Relaxed structures: Pb2Sn2S3Se

In Pb2Sn2S3Se, every Pb atom was replaced by Mg, Ge or Cd. Each began in the structure of Pb2Sn2S3Se, and the atoms and the lattice relaxed within its symmetry.

Pb2Sn2S3Se (Cm), relaxed in LDA (SIESTA):
{"group": "Cm", "cell": {"a": 13.747, "b": 4.142, "c": 7.172, "beta": 99.99}, "sites": [["Pb", "2a", 0.0004, 0, 0.0073], ["Pb", "2a", 0.0048, 0.5, 0.4947], ["S", "2a", 0.1253, 0.5, 0.8757], ["S", "2a", 0.1331, 0, 0.3768], ["S", "2a", 0.3703, 0, 0.123], ["Se", "2a", 0.3716, 0.5, 0.6239], ["Sn", "2a", 0.2454, 0, 0.7557], ["Sn", "2a", 0.2491, 0.5, 0.243]]}

Mg2Sn2S3Se (Cm), relaxed in LDA (SIESTA):
{"group": "Cm", "cell": {"a": 13.151, "b": 3.91, "c": 6.747, "beta": 99.66}, "sites": [["Mg", "2a", 0.0021, 0, 0.0102], ["Mg", "2a", 0.0055, 0.5, 0.4924], ["S", "2a", 0.1032, 0.5, 0.8659], ["S", "2a", 0.114, 0, 0.3721], ["S", "2a", 0.3931, 0, 0.1342], ["Se", "2a", 0.3861, 0.5, 0.6274], ["Sn", "2a", 0.2441, 0, 0.7545], ["Sn", "2a", 0.2519, 0.5, 0.2434]]}

Ge2Sn2S3Se (Cm), relaxed in LDA (SIESTA):
{"group": "Cm", "cell": {"a": 13.254, "b": 3.952, "c": 6.836, "beta": 99.71}, "sites": [["Ge", "2a", 0.4975, 0.5, 0.0057], ["Ge", "2a", 0.4989, 0, 0.4876], ["S", "2a", 0.1168, 0.5, 0.8761], ["S", "2a", 0.1245, 0, 0.3751], ["S", "2a", 0.39, 0, 0.1326], ["Se", "2a", 0.3872, 0.5, 0.6301], ["Sn", "2a", 0.2396, 0, 0.7512], ["Sn", "2a", 0.2455, 0.5, 0.2416]]}

Cd2Sn2S3Se (Cm), unstable to distortion according to a learned potential, relaxed in LDA (SIESTA):
{"group": "Cm", "cell": {"a": 13.004, "b": 4.0, "c": 6.926, "beta": 100.32}, "sites": [["Cd", "2a", 0.4944, 0, 0.5065], ["Cd", "2a", 0.4985, 0.5, 0.9911], ["S", "2a", 0.1179, 0.5, 0.8742], ["S", "2a", 0.3855, 0, 0.1253], ["S", "2a", 0.3857, 0.5, 0.6318], ["Se", "2a", 0.1135, 0, 0.3694], ["Sn", "2a", 0.25, 0, 0.7568], ["Sn", "2a", 0.2545, 0.5, 0.2449]]}

Cd2Sn2S3Se (P1), held on the lattice of Pb2Sn2S3Se, relaxed in PBEsol (Quantum ESPRESSO):
8
Lattice="-6.8824 -2.0737 -0.006 -6.8824 2.0737 -0.006 1.2447 0 -7.0663" pbc="T T T"
Cd 0.879 0.004 -7.01
S -7.613 0.006 -6.34
Sn -2.643 -0.01 -5.454
Se -11.571 0.011 -4.717
Cd -6.222 -0.007 -3.271
S -0.741 -0.007 -2.454
Sn -9.955 0.003 -1.689
S -4.71 0 -0.906

Cd2Sn2S3Se (P1), held on the lattice of Pb2Sn2S3Se, relaxed in LDA (SIESTA):
8
Lattice="-6.877 -2.0704 -0.0021 -6.877 2.0704 -0.0021 1.2477 0 -7.0631" pbc="T T T"
S -7.49 -0.003 -6.266
Sn -2.574 0.002 -5.399
Se -11.525 -0.002 -4.652
Cd -6.332 0.001 -3.447
S -0.798 0 -2.493
Sn -10.007 0 -1.633
S -4.819 -0.001 -0.844
Cd -0.227 0.002 -0.001
